Relaxed structures: LaCrCl2F4

In LaCrCl2F4, the spins of the Cr atoms were started parallel, alternating in sign from one plane of Cr to the next, or absent. Indices refer to the conventional cell of the ordered crystal (I4/mmm). The atoms, the lattice and the sizes of the moments relaxed in each state.

LaCrCl2F4 (I4/mmm), spins ferromagnetic, relaxed in r2SCAN (our DFT code):
{"group": "I4/mmm", "cell": {"a": 5.96, "c": 10.335}, "sites": [["Cl", "4e", 0, 0, 0.2725], ["Cr", "2b", 0, 0, 0.5], ["F", "8h", 0.2259, 0.2259, 0.5], ["La", "2a", 0, 0, 0]]}

LaCrCl2F4 (I4/mmm), spins ferromagnetic, relaxed in PBEsol (our DFT code):
{"group": "I4/mmm", "cell": {"a": 5.928, "c": 10.208}, "sites": [["Cl", "4e", 0, 0, 0.2727], ["Cr", "2b", 0, 0, 0.5], ["F", "8h", 0.2267, 0.2267, 0.5], ["La", "2a", 0, 0, 0]]}

LaCrCl2F4 (I4/mmm), spins ferromagnetic, relaxed in BLYP (VASP):
{"group": "I4/mmm", "cell": {"a": 6.051, "c": 10.487}, "sites": [["Cl", "4e", 0, 0, 0.2725], ["Cr", "2b", 0, 0, 0.5], ["F", "8h", 0.2271, 0.2271, 0.5], ["La", "2a", 0, 0, 0]]}

LaCrCl2F4 (I4/mmm), spins ferromagnetic, relaxed in r2SCAN+rVV10 (our DFT code):
{"group": "I4/mmm", "cell": {"a": 5.943, "c": 10.302}, "sites": [["Cl", "4e", 0, 0, 0.2724], ["Cr", "2b", 0, 0, 0.5], ["F", "8h", 0.226, 0.226, 0.5], ["La", "2a", 0, 0, 0]]}

LaCrCl2F4 (I4/mmm), spins alternating (001) planes, relaxed in r2SCAN (our DFT code):
{"group": "I4/mmm", "cell": {"a": 5.96, "c": 10.336}, "sites": [["Cl", "4e", 0, 0, 0.2726], ["Cr", "2b", 0, 0, 0.5], ["F", "8h", 0.2259, 0.2259, 0.5], ["La", "2a", 0, 0, 0]]}

LaCrCl2F4 (I4/mmm), spins alternating (001) planes, relaxed in PBEsol (our DFT code):
{"group": "I4/mmm", "cell": {"a": 5.928, "c": 10.208}, "sites": [["Cl", "4e", 0, 0, 0.2728], ["Cr", "2b", 0, 0, 0.5], ["F", "8h", 0.2267, 0.2267, 0.5], ["La", "2a", 0, 0, 0]]}

LaCrCl2F4 (I4/mmm), spins alternating (001) planes, relaxed in r2SCAN+rVV10 (our DFT code):
{"group": "I4/mmm", "cell": {"a": 5.943, "c": 10.303}, "sites": [["Cl", "4e", 0, 0, 0.2725], ["Cr", "2b", 0, 0, 0.5], ["F", "8h", 0.226, 0.226, 0.5], ["La", "2a", 0, 0, 0]]}

LaCrCl2F4 (I4/mmm), spins alternating (110) planes, relaxed in r2SCAN (our DFT code):
{"group": "I4/mmm", "cell": {"a": 5.96, "c": 10.336}, "sites": [["Cl", "4e", 0, 0, 0.2726], ["Cr", "2b", 0, 0, 0.5], ["F", "8h", 0.2259, 0.2259, 0.5], ["La", "2a", 0, 0, 0]]}

LaCrCl2F4 (I4/mmm), spins alternating (110) planes, relaxed in PBEsol (our DFT code):
{"group": "I4/mmm", "cell": {"a": 5.928, "c": 10.207}, "sites": [["Cl", "4e", 0, 0, 0.2727], ["Cr", "2b", 0, 0, 0.5], ["F", "8h", 0.2266, 0.2266, 0.5], ["La", "2a", 0, 0, 0]]}

LaCrCl2F4 (I4/mmm), spins alternating (110) planes, relaxed in r2SCAN+rVV10 (our DFT code):
{"group": "I4/mmm", "cell": {"a": 5.943, "c": 10.302}, "sites": [["Cl", "4e", 0, 0, 0.2724], ["Cr", "2b", 0, 0, 0.5], ["F", "8h", 0.226, 0.226, 0.5], ["La", "2a", 0, 0, 0]]}

LaCrCl2F4 (started in I4/mmm), spins alternating (101) planes, relaxed in r2SCAN (our DFT code):
{"group": "C2/m", "cell": {"a": 11.928, "b": 5.962, "c": 5.959, "beta": 119.95}, "sites": [["Cl", "4i", 0.2275, 0.5, 0.727], ["Cr", "2d", 0, 0.5, 0.5], ["F", "8j", 0.0001, 0.2742, 0.726], ["La", "2a", 0, 0, 0]]}

LaCrCl2F4 (started in I4/mmm), spins alternating (101) planes, relaxed in PBEsol (our DFT code):
{"group": "C2/m", "cell": {"a": 11.798, "b": 5.93, "c": 5.926, "beta": 120.11}, "sites": [["Cl", "4i", 0.2273, 0.5, 0.727], ["Cr", "2d", 0, 0.5, 0.5], ["F", "8j", 0.0001, 0.2735, 0.2733], ["La", "2a", 0, 0, 0]]}

LaCrCl2F4 (started in I4/mmm), spins alternating (101) planes, relaxed in r2SCAN+rVV10 (our DFT code):
{"group": "C2/m", "cell": {"a": 11.891, "b": 5.943, "c": 5.942, "beta": 119.97}, "sites": [["Cl", "4i", 0.2276, 0.5, 0.7269], ["Cr", "2d", 0, 0.5, 0.5], ["F", "8j", 0.0001, 0.274, 0.7262], ["La", "2a", 0, 0, 0]]}

LaCrCl2F4 (I4/mmm), no spin, relaxed in r2SCAN (our DFT code):
{"group": "I4/mmm", "cell": {"a": 5.941, "c": 10.238}, "sites": [["Cl", "4e", 0, 0, 0.2731], ["Cr", "2b", 0, 0, 0.5], ["F", "8h", 0.2238, 0.2238, 0.5], ["La", "2a", 0, 0, 0]]}

LaCrCl2F4 (I4/mmm), no spin, relaxed in PBEsol (our DFT code):
{"group": "I4/mmm", "cell": {"a": 5.91, "c": 10.11}, "sites": [["Cl", "4e", 0, 0, 0.2745], ["Cr", "2b", 0, 0, 0.5], ["F", "8h", 0.2253, 0.2253, 0.5], ["La", "2a", 0, 0, 0]]}

LaCrCl2F4 (I4/mmm), no spin, relaxed in BLYP (VASP):
{"group": "I4/mmm", "cell": {"a": 6.038, "c": 10.416}, "sites": [["Cl", "4e", 0, 0, 0.2739], ["Cr", "2b", 0, 0, 0.5], ["F", "8h", 0.2261, 0.2261, 0.5], ["La", "2a", 0, 0, 0]]}

LaCrCl2F4 (I4/mmm), no spin, relaxed in r2SCAN+rVV10 (our DFT code):
{"group": "I4/mmm", "cell": {"a": 5.924, "c": 10.206}, "sites": [["Cl", "4e", 0, 0, 0.2731], ["Cr", "2b", 0, 0, 0.5], ["F", "8h", 0.224, 0.224, 0.5], ["La", "2a", 0, 0, 0]]}
